Magnetic moments of Gd3Ni6Al2 (Im-3m)

The starting structure is Materials Project mp-580327.

Method
VASP relaxed the atoms and the lattice in PBE+U, with PBE PAW potentials (Al, Ni_pv, Gd), a 520 eV cutoff, Gaussian smearing of 0.1 eV, U = 6 eV on Gd f and 4×4×4 k-points along the computed cell's own vectors. The spins are collinear and spin–orbit coupling is left out, so no moment has an orbital part. An atom's moment is the part within a sphere round it, so the atoms' moments needn't add up to the cell's. In a test, a search of spin orders like the one below ended with antiparallel spins for three in four known antiferromagnets, and with parallel ones for seven in eight ferromagnets.

Computing times, on virtual CPUs of a shared Intel Xeon server
Method | k-points | Work | Runs | Total CPU time
PBE+U (VASP) | 4×4×4 | 1 cell of 22 atoms, relaxed | 4 | 26 h
A total includes any relaxation, mostly from another method's geometry, and further runs for band edges, spin states, other properties or references, whose cells and meshes can differ.

The PBE+U formation energy is against the pure elements, each relaxed by the same method, and has no fitted corrections. In a test on known compounds, such values lay typically 0.05 eV per atom from measured enthalpies, and over 0.18 in one case of ten. It doesn't show whether the crystal is stable against other compounds.

Results
Property | Method and value
Net spin moment of the 22-atom cell | PBE+U gives 44.61 μB
Formation energy | PBE+U gives −0.507 eV/atom
Volume | PBE+U gives 16.41 Å³ per atom

In PBE+U the state given has parallel spins, and no gap or one of under 0.1 eV. Its spins started with sizes of 1.5 μB on Ni and 7 μB on Gd. The crystal was first relaxed from a start with the spin of Gd opposed to those of the 3d metals, and two other patterns of signs were then tried at that geometry. The first state is the one given. The nearest other had antiparallel spins that cancel, and lay 26 meV per atom of Gd above it. An order that wasn't tried may lie lower. The relaxation kept the symmetry of the atoms and their starting spins. Any distortions of under 0.02 Å were then averaged out.

Structure
The crystal is cubic, Im-3m (No. 229), with a = 8.971 Å. These and the sites are of the conventional cell, and the computed one has 22 atoms.

Element | Site | Position | Spin moment in PBE+U (μB)
Al | 8c | 1/4, 1/4, 1/4 | 0.01
Ni | 24h | 0, 0.3333, 0.3333 | −0.02
Gd | 12e | 0, 0, 0.2921 | 6.97

Experiment
The measured lattice constant a is 8.974 Å (Crystallography Open Database entry 1523104, 1992), while PBE+U gives 8.971 Å.